Relaxed structures: Zr6AlSn

One point defect at a time was put into Zr6AlSn: Zr vacancy; Sn vacancy; Zr-on-Sn antisite. The perfect cell has 32 atoms. Its lattice was held, and the atoms relaxed.

A neutral Zr vacancy in Zr6AlSn (Pm-3), 32-atom cell, relaxed in r2SCAN (VASP):
{"group": "Imm2", "cell": {"a": 11.181, "b": 11.181, "c": 11.181}, "sites": [["Al", "4d", 0, 0.2472, 0.5028], ["Al", "4d", 0, 0.2573, 0.0027], ["Sn", "4c", 0.2472, 0, 0.2475], ["Sn", "4c", 0.2476, 0.5, 0.2492], ["Zr", "2a", 0, 0, 0.1007], ["Zr", "2a", 0, 0, 0.3767], ["Zr", "2a", 0, 0, 0.6435], ["Zr", "2b", 0, 0.5, 0.125], ["Zr", "2b", 0, 0.5, 0.3753], ["Zr", "2b", 0, 0.5, 0.623], ["Zr", "2b", 0, 0.5, 0.8792], ["Zr", "8e", 0.1225, 0.2463, 0.2476], ["Zr", "8e", 0.1239, 0.253, 0.7517], ["Zr", "8e", 0.2464, 0.1262, 0.5017], ["Zr", "8e", 0.2472, 0.3725, 0.498]]}

A neutral Zr vacancy in Zr6AlSn (Pm-3), 32-atom cell, relaxed in PBEsol (VASP):
{"group": "Imm2", "cell": {"a": 11.056, "b": 11.056, "c": 11.056}, "sites": [["Al", "4d", 0, 0.2475, 0.5028], ["Al", "4d", 0, 0.2569, 0.002], ["Sn", "4c", 0.2471, 0, 0.2475], ["Sn", "4c", 0.2476, 0.5, 0.2495], ["Zr", "2a", 0, 0, 0.0996], ["Zr", "2a", 0, 0, 0.3769], ["Zr", "2a", 0, 0, 0.6441], ["Zr", "2b", 0, 0.5, 0.1248], ["Zr", "2b", 0, 0.5, 0.3754], ["Zr", "2b", 0, 0.5, 0.6233], ["Zr", "2b", 0, 0.5, 0.8789], ["Zr", "8e", 0.1224, 0.2465, 0.2477], ["Zr", "8e", 0.1241, 0.2526, 0.7517], ["Zr", "8e", 0.2465, 0.1259, 0.5014], ["Zr", "8e", 0.2476, 0.3725, 0.4983]]}

A neutral Sn vacancy in Zr6AlSn (Pm-3), 32-atom cell, relaxed in r2SCAN (VASP):
{"group": "Im-3", "cell": {"a": 11.181}, "sites": [["Al", "8c", 0.25, 0.25, 0.25], ["Sn", "6b", 0, 0, 0.5], ["Zr", "24g", 0, 0.1259, 0.2495], ["Zr", "24g", 0, 0.3722, 0.2514]]}

A neutral Sn vacancy in Zr6AlSn (Pm-3), 32-atom cell, relaxed in PBEsol (VASP):
{"group": "Im-3", "cell": {"a": 11.056}, "sites": [["Al", "8c", 0.25, 0.25, 0.25], ["Sn", "6b", 0, 0, 0.5], ["Zr", "24g", 0, 0.1258, 0.2484], ["Zr", "24g", 0, 0.3725, 0.2513]]}

A neutral Zr-on-Sn antisite in Zr6AlSn (Pm-3), 32-atom cell, relaxed in r2SCAN (VASP):
{"group": "Im-3", "cell": {"a": 11.181}, "sites": [["Al", "8c", 0.25, 0.25, 0.25], ["Sn", "6b", 0, 0, 0.5], ["Zr", "2a", 0, 0, 0], ["Zr", "24g", 0, 0.1295, 0.2451], ["Zr", "24g", 0, 0.3749, 0.2526]]}

A neutral Zr-on-Sn antisite in Zr6AlSn (Pm-3), 32-atom cell, relaxed in PBEsol (VASP):
{"group": "Im-3", "cell": {"a": 11.056}, "sites": [["Al", "8c", 0.25, 0.25, 0.25], ["Sn", "6b", 0, 0, 0.5], ["Zr", "2a", 0, 0, 0], ["Zr", "24g", 0, 0.1285, 0.2458], ["Zr", "24g", 0, 0.3744, 0.2526]]}
